Trigonal Na4PNBr2 from first principles

This crystal was built from Li2NCl (P-6m2; itself made from LiO by substitution) by replacing Li by Na, then replacing 50% of the N by P in an ordered pattern, then replacing Cl by Br.

Method
VASP relaxed the cell in PBE, with PBE PAW potentials (N, Na_pv, P, Br), a 520 eV cutoff, Gaussian smearing of 0.1 eV. A copy was also relaxed with the machine-learned potential PET-MAD-S 1.6.

Computing times, on virtual CPUs of a shared server
Method | k-points | One run
PBE (VASP) | 10×10×3 | 2.2 min on 1 CPU
PET-MAD-S 1.6 | n/a | under 1 s on 1 CPU
One run is the wall time to compute the 8-atom cell from scratch, at fixed geometry with those k-points, plus any analysis of its bands, orbitals and charges, which differs between methods.

A machine-learned potential finds that this structure, once disturbed, distorts and gains at least 55 meV per atom. The density of states is a broadened average over interpolated bands, and can be 20% or more from the value at the Fermi level itself. The formation energy's elemental references include the Br2 molecule and orthorhombic P.

Structure
data_Na4PNBr2
_symmetry_space_group_name_H-M 'P3m1'
_symmetry_Int_Tables_number 156
_cell_length_a 4.174
_cell_length_b 4.174
_cell_length_c 12.465
_cell_angle_alpha 90
_cell_angle_beta 90
_cell_angle_gamma 120
loop_
_atom_site_label
_atom_site_fract_x
_atom_site_fract_y
_atom_site_fract_z
Na1 0.6667 0.3333 0.6992
Na2 0.6667 0.3333 0.2857
Na3 0 0 0.9921
Na4 0.3333 0.6667 0.5453
P1 0 0 0.4372
N1 0 0 0.568
Br1 0.3333 0.6667 0.8353
Br2 0.3333 0.6667 0.1372

Properties
Method | Formation energy (eV/atom) | Volume per atom (Å³) | Density of states at E_F (states/eV per atom)
PBE | −0.835 | 23.51 | 0.19
PET-MAD-S 1.6 | −1.019 | 22.70 | n/a

It has no band gap in PBE, and the states at the Fermi level are mainly N p and P p.

Stability
At 0 K, PET-MAD-S 1.6 finds almost no stiffness against one strain.